Relaxed structures: BaCa6

Films of BaCa6 were cut with (10-10) or (11-20) faces. Each has the bulk's composition, and bare surfaces. Indices refer to the conventional cell of the ordered crystal (R-3). On the cubic axes of the simpler crystal in which Ca and Ba aren't told apart, (10-10) is of the type {541} and (11-20) is of the type {321}. The in-plane lattice was held at the bulk's, and all atoms relaxed.

BaCa6 (R-3), relaxed in AM05 (SIESTA):
{"group": "R-3", "cell": {"a": 16.381, "c": 3.785}, "sites": [["Ba", "3a", 0, 0, 0], ["Ca", "18f", 0.0498, 0.2424, 0.6539]]}

The (10-10) surface of BaCa6 (R-3), 9.5 Å film, relaxed in PBEsol (GPAW):
14
Lattice="16.4526 0 0 0 3.7958 0 0 0 21.7594" pbc="T T F"
Ca 13.929 0.881 6.884
Ca 0.97 2.252 7.36
Ca 4.42 0.034 8.04
Ba 8.264 1.291 8.059
Ca 11.727 2.7 9.329
Ca 15.33 3.502 10.04
Ca 2.272 1.379 10.706
Ca 5.954 2.417 11.053
Ca 9.349 0.294 11.719
Ca 12.952 1.096 12.43
Ba 16.415 2.504 13.701
Ca 3.806 3.762 13.72
Ca 7.256 1.543 14.399
Ca 10.75 2.915 14.875

The (10-10) surface of BaCa6 (R-3), 9.5 Å film, relaxed in AM05 (SIESTA):
14
Lattice="16.3823 0 0 0 3.786 0 0 0 21.7594" pbc="T T F"
Ca 14.287 1.017 7.118
Ca 1.259 2.584 7.535
Ca 4.62 0.36 7.955
Ba 8.232 1.692 8.162
Ca 11.75 2.837 9.304
Ca 15.301 3.289 10.172
Ca 2.338 1.08 10.71
Ca 5.853 2.706 11.049
Ca 9.273 0.497 11.588
Ca 12.824 0.949 12.456
Ba 16.342 2.094 13.597
Ca 3.571 3.426 13.805
Ca 6.933 1.202 14.224
Ca 10.286 2.77 14.641

The (11-20) surface of BaCa6 (R-3), 8.2 Å film, relaxed in PBEsol (GPAW):
7
Lattice="3.7958 0 0 -1.2653 9.4989 0 0 0 20.1579" pbc="T T F"
Ca 0.112 4.013 6.678
Ca 2.593 7.51 7.812
Ca 2.273 1.318 8.888
Ba 1.265 4.749 10.079
Ca 0.257 8.181 11.27
Ca -0.062 1.989 12.346
Ca 2.418 5.486 13.48

The (11-20) surface of BaCa6 (R-3), 8.2 Å film, relaxed in AM05 (SIESTA):
7
Lattice="3.786 0 0 -1.262 9.4583 0 0 0 20.1579" pbc="T T F"
Ca 0.121 4.099 6.739
Ca 2.543 7.473 7.925
Ca 2.204 1.328 8.879
Ba 1.262 4.729 10.079
Ca 0.32 8.13 11.279
Ca -0.019 1.985 12.233
Ca 2.403 5.36 13.419
